Relaxed structures: KLaO2

Biaxial strain was applied to KLaO2 in the (10-10) plane. Positive strain is tensile. The atoms and the rest of the lattice relaxed, so that the only stress is the imposed one.

KLaO2 (R-3m), relaxed in LDA (VASP):
{"group": "R-3m", "cell": {"a": 3.663, "c": 18.135}, "sites": [["K", "3a", 0, 0, 0], ["La", "3b", 0, 0, 0.5], ["O", "6c", 0, 0, 0.2316]]}

KLaO2 (R-3m), relaxed in PBE (SIESTA):
{"group": "R-3m", "cell": {"a": 3.738, "c": 18.872}, "sites": [["K", "3a", 0, 0, 0], ["La", "3b", 0, 0, 0.5], ["O", "6c", 0, 0, 0.2307]]}

KLaO2 (R-3m), +1.2% biaxial strain in the (10-10) plane, relaxed in LDA (VASP):
{"group": "C2/m", "cell": {"a": 6.3, "b": 3.707, "c": 6.467, "beta": 108.94}, "sites": [["K", "2a", 0, 0, 0], ["La", "2d", 0, 0.5, 0.5], ["O", "4i", 0.2298, 0, 0.693]]}

KLaO2 (R-3m), +1.2% biaxial strain in the (10-10) plane, relaxed in PBE (SIESTA):
{"group": "C2/m", "cell": {"a": 6.434, "b": 3.783, "c": 6.711, "beta": 108.45}, "sites": [["K", "2a", 0, 0, 0], ["La", "2d", 0, 0.5, 0.5], ["O", "4i", 0.2292, 0, 0.6903]]}

KLaO2 (R-3m), +2.4% biaxial strain in the (10-10) plane, relaxed in LDA (VASP):
{"group": "C2/m", "cell": {"a": 6.256, "b": 3.751, "c": 6.528, "beta": 108.52}, "sites": [["K", "2a", 0, 0, 0], ["La", "2d", 0, 0.5, 0.5], ["O", "4i", 0.2278, 0, 0.6913]]}

KLaO2 (R-3m), +2.4% biaxial strain in the (10-10) plane, relaxed in PBE (SIESTA):
{"group": "C2/m", "cell": {"a": 6.397, "b": 3.828, "c": 6.771, "beta": 107.95}, "sites": [["K", "2a", 0, 0, 0], ["La", "2d", 0, 0.5, 0.5], ["O", "4i", 0.2275, 0, 0.6886]]}

KLaO2 (R-3m), +3.6% biaxial strain in the (10-10) plane, relaxed in LDA (VASP):
{"group": "C2/m", "cell": {"a": 6.215, "b": 3.795, "c": 6.585, "beta": 108.0}, "sites": [["K", "2a", 0, 0, 0], ["La", "2d", 0, 0.5, 0.5], ["O", "4i", 0.2256, 0, 0.6895]]}

KLaO2 (R-3m), +3.6% biaxial strain in the (10-10) plane, relaxed in PBE (SIESTA):
{"group": "C2/m", "cell": {"a": 6.361, "b": 3.872, "c": 6.828, "beta": 107.36}, "sites": [["K", "2a", 0, 0, 0], ["La", "2d", 0, 0.5, 0.5], ["O", "4i", 0.2255, 0, 0.6868]]}

KLaO2 (R-3m), +3.6% biaxial strain in the (10-10) plane, other dimensions held, relaxed in LDA (VASP):
{"group": "C2/m", "cell": {"a": 6.344, "b": 3.795, "c": 6.61, "beta": 108.66}, "sites": [["K", "2a", 0, 0, 0], ["La", "2d", 0, 0.5, 0.5], ["O", "4i", 0.2274, 0, 0.6872]]}

KLaO2 (R-3m), +3.6% biaxial strain in the (10-10) plane, other dimensions held, relaxed in PBE (SIESTA):
{"group": "C2/m", "cell": {"a": 6.474, "b": 3.872, "c": 6.865, "beta": 108.32}, "sites": [["K", "2a", 0, 0, 0], ["La", "2d", 0, 0.5, 0.5], ["O", "4i", 0.2279, 0, 0.6851]]}
